Relaxed structures: K2LiGaF6

Hydrostatic pressure was applied to K2LiGaF6. The atoms and the lattice relaxed at each pressure.

K2LiGaF6 (Fm-3m), relaxed in HSE06 (VASP):
{"group": "Fm-3m", "cell": {"a": 8.006}, "sites": [["F", "24e", 0, 0, 0.2616], ["Ga", "4b", 0, 0, 0.5], ["K", "8c", 0.25, 0.25, 0.25], ["Li", "4a", 0, 0, 0]]}

K2LiGaF6 (Fm-3m), relaxed in PBEsol (ABINIT):
{"group": "Fm-3m", "cell": {"a": 7.968}, "sites": [["F", "24e", 0, 0, 0.2601], ["Ga", "4b", 0, 0, 0.5], ["K", "8c", 0.25, 0.25, 0.25], ["Li", "4a", 0, 0, 0]]}

K2LiGaF6 (Fm-3m), relaxed in vdW-DF3-opt2 (Quantum ESPRESSO):
{"group": "Fm-3m", "cell": {"a": 7.956}, "sites": [["F", "24e", 0, 0, 0.2587], ["Ga", "4b", 0, 0, 0.5], ["K", "8c", 0.25, 0.25, 0.25], ["Li", "4a", 0, 0, 0]]}

K2LiGaF6 (Fm-3m), at 2.5 GPa, relaxed in HSE06 (VASP):
{"group": "Fm-3m", "cell": {"a": 7.89}, "sites": [["F", "24e", 0, 0, 0.2593], ["Ga", "4b", 0, 0, 0.5], ["K", "8c", 0.25, 0.25, 0.25], ["Li", "4a", 0, 0, 0]]}

K2LiGaF6 (Fm-3m), at 2.5 GPa, relaxed in PBEsol (ABINIT):
{"group": "Fm-3m", "cell": {"a": 7.852}, "sites": [["F", "24e", 0, 0, 0.2577], ["Ga", "4b", 0, 0, 0.5], ["K", "8c", 0.25, 0.25, 0.25], ["Li", "4a", 0, 0, 0]]}

K2LiGaF6 (Fm-3m), at 2.5 GPa, relaxed in r2SCAN (VASP):
{"group": "Fm-3m", "cell": {"a": 7.817}, "sites": [["F", "24e", 0, 0, 0.2571], ["Ga", "4b", 0, 0, 0.5], ["K", "8c", 0.25, 0.25, 0.25], ["Li", "4a", 0, 0, 0]]}

K2LiGaF6 (Fm-3m), at 2.5 GPa, relaxed in vdW-DF3-opt2 (Quantum ESPRESSO):
{"group": "Fm-3m", "cell": {"a": 7.848}, "sites": [["F", "24e", 0, 0, 0.2567], ["Ga", "4b", 0, 0, 0.5], ["K", "8c", 0.25, 0.25, 0.25], ["Li", "4a", 0, 0, 0]]}

K2LiGaF6 (Fm-3m), at 5 GPa, relaxed in HSE06 (VASP):
{"group": "Fm-3m", "cell": {"a": 7.797}, "sites": [["F", "24e", 0, 0, 0.2575], ["Ga", "4b", 0, 0, 0.5], ["K", "8c", 0.25, 0.25, 0.25], ["Li", "4a", 0, 0, 0]]}

K2LiGaF6 (Fm-3m), at 5 GPa, relaxed in PBEsol (ABINIT):
{"group": "Fm-3m", "cell": {"a": 7.758}, "sites": [["F", "24e", 0, 0, 0.2559], ["Ga", "4b", 0, 0, 0.5], ["K", "8c", 0.25, 0.25, 0.25], ["Li", "4a", 0, 0, 0]]}

K2LiGaF6 (Fm-3m), at 5 GPa, relaxed in r2SCAN (VASP):
{"group": "Fm-3m", "cell": {"a": 7.734}, "sites": [["F", "24e", 0, 0, 0.2556], ["Ga", "4b", 0, 0, 0.5], ["K", "8c", 0.25, 0.25, 0.25], ["Li", "4a", 0, 0, 0]]}

K2LiGaF6 (Fm-3m), at 5 GPa, relaxed in vdW-DF3-opt2 (Quantum ESPRESSO):
{"group": "Fm-3m", "cell": {"a": 7.759}, "sites": [["F", "24e", 0, 0, 0.255], ["Ga", "4b", 0, 0, 0.5], ["K", "8c", 0.25, 0.25, 0.25], ["Li", "4a", 0, 0, 0]]}

K2LiGaF6 (Fm-3m), at 7.5 GPa, relaxed in HSE06 (VASP):
{"group": "Fm-3m", "cell": {"a": 7.719}, "sites": [["F", "24e", 0, 0, 0.256], ["Ga", "4b", 0, 0, 0.5], ["K", "8c", 0.25, 0.25, 0.25], ["Li", "4a", 0, 0, 0]]}

K2LiGaF6 (Fm-3m), at 7.5 GPa, relaxed in PBEsol (ABINIT):
{"group": "Fm-3m", "cell": {"a": 7.68}, "sites": [["F", "24e", 0, 0, 0.2544], ["Ga", "4b", 0, 0, 0.5], ["K", "8c", 0.25, 0.25, 0.25], ["Li", "4a", 0, 0, 0]]}

K2LiGaF6 (Fm-3m), at 7.5 GPa, relaxed in r2SCAN (VASP):
{"group": "Fm-3m", "cell": {"a": 7.662}, "sites": [["F", "24e", 0, 0, 0.2543], ["Ga", "4b", 0, 0, 0.5], ["K", "8c", 0.25, 0.25, 0.25], ["Li", "4a", 0, 0, 0]]}

K2LiGaF6 (Fm-3m), at 7.5 GPa, relaxed in vdW-DF3-opt2 (Quantum ESPRESSO):
{"group": "Fm-3m", "cell": {"a": 7.684}, "sites": [["F", "24e", 0, 0, 0.2537], ["Ga", "4b", 0, 0, 0.5], ["K", "8c", 0.25, 0.25, 0.25], ["Li", "4a", 0, 0, 0]]}

K2LiGaF6 (Fm-3m), at 10 GPa, relaxed in HSE06 (VASP):
{"group": "Fm-3m", "cell": {"a": 7.65}, "sites": [["F", "24e", 0, 0, 0.2548], ["Ga", "4b", 0, 0, 0.5], ["K", "8c", 0.25, 0.25, 0.25], ["Li", "4a", 0, 0, 0]]}

K2LiGaF6 (Fm-3m), at 10 GPa, relaxed in PBEsol (ABINIT):
{"group": "Fm-3m", "cell": {"a": 7.613}, "sites": [["F", "24e", 0, 0, 0.2533], ["Ga", "4b", 0, 0, 0.5], ["K", "8c", 0.25, 0.25, 0.25], ["Li", "4a", 0, 0, 0]]}

K2LiGaF6 (Fm-3m), at 10 GPa, relaxed in r2SCAN (VASP):
{"group": "Fm-3m", "cell": {"a": 7.6}, "sites": [["F", "24e", 0, 0, 0.2532], ["Ga", "4b", 0, 0, 0.5], ["K", "8c", 0.25, 0.25, 0.25], ["Li", "4a", 0, 0, 0]]}

K2LiGaF6 (Fm-3m), at 10 GPa, relaxed in vdW-DF3-opt2 (Quantum ESPRESSO):
{"group": "Fm-3m", "cell": {"a": 7.618}, "sites": [["F", "24e", 0, 0, 0.2526], ["Ga", "4b", 0, 0, 0.5], ["K", "8c", 0.25, 0.25, 0.25], ["Li", "4a", 0, 0, 0]]}
